Relaxed structures: Rh4Ni

In Rh4Ni, every Ni atom was replaced by Fe, Ru or Ir. Each began in the structure of Rh4Ni, and the atoms and the lattice relaxed within its symmetry.

Rh4Ni (R-3m), spin-polarized, relaxed in r2SCAN:
{"group": "R-3m", "cell": {"a": 2.668, "c": 32.171}, "sites": [["Ni", "3a", 0, 0, 0], ["Rh", "6c", 0, 0, 0.2007], ["Rh", "6c", 0, 0, 0.3973]]}

Rh4Ni (R-3m), spin-polarized, relaxed in HSE06 (doubtful):
{"group": "R-3m", "cell": {"a": 2.662, "c": 32.458}, "sites": [["Ni", "3a", 0, 0, 0], ["Rh", "6c", 0, 0, 0.2001], ["Rh", "6c", 0, 0, 0.3986]]}

Rh4Fe (R-3m), spin-polarized, relaxed in HSE06 (doubtful):
{"group": "R-3m", "cell": {"a": 2.715, "c": 31.915}, "sites": [["Fe", "3a", 0, 0, 0], ["Rh", "6c", 0, 0, 0.1997], ["Rh", "6c", 0, 0, 0.3965]]}

Rh4Ru (R-3m), relaxed in PBEsol:
{"group": "R-3m", "cell": {"a": 2.669, "c": 32.742}, "sites": [["Rh", "6c", 0, 0, 0.1999], ["Rh", "6c", 0, 0, 0.3991], ["Ru", "3a", 0, 0, 0]]}

Rh4Ru (R-3m), relaxed in HSE06:
{"group": "R-3m", "cell": {"a": 2.667, "c": 32.71}, "sites": [["Rh", "6c", 0, 0, 0.1999], ["Rh", "6c", 0, 0, 0.3988], ["Ru", "3a", 0, 0, 0]]}

Rh4Ir (R-3m), relaxed in PBEsol:
{"group": "R-3m", "cell": {"a": 2.68, "c": 32.828}, "sites": [["Ir", "3a", 0, 0, 0], ["Rh", "6c", 0, 0, 0.1998], ["Rh", "6c", 0, 0, 0.4001]]}

Rh4Ir (R-3m), relaxed in HSE06:
{"group": "R-3m", "cell": {"a": 2.68, "c": 32.76}, "sites": [["Ir", "3a", 0, 0, 0], ["Rh", "6c", 0, 0, 0.1999], ["Rh", "6c", 0, 0, 0.4]]}

Rh4Ru (R-3m), held on the lattice of Rh4Ni, relaxed in PBEsol:
{"group": "R-3m", "cell": {"a": 2.653, "c": 31.951}, "sites": [["Rh", "6c", 0, 0, 0.1999], ["Rh", "6c", 0, 0, 0.3993], ["Ru", "3a", 0, 0, 0]]}

Rh4Ru (R-3m), held on the lattice of Rh4Ni, relaxed in r2SCAN:
{"group": "R-3m", "cell": {"a": 2.668, "c": 32.168}, "sites": [["Rh", "6c", 0, 0, 0.1999], ["Rh", "6c", 0, 0, 0.3992], ["Ru", "3a", 0, 0, 0]]}

Rh4Ru (R-3m), held on the lattice of Rh4Ni, relaxed in HSE06:
{"group": "R-3m", "cell": {"a": 2.663, "c": 32.436}, "sites": [["Rh", "6c", 0, 0, 0.1999], ["Rh", "6c", 0, 0, 0.3989], ["Ru", "3a", 0, 0, 0]]}
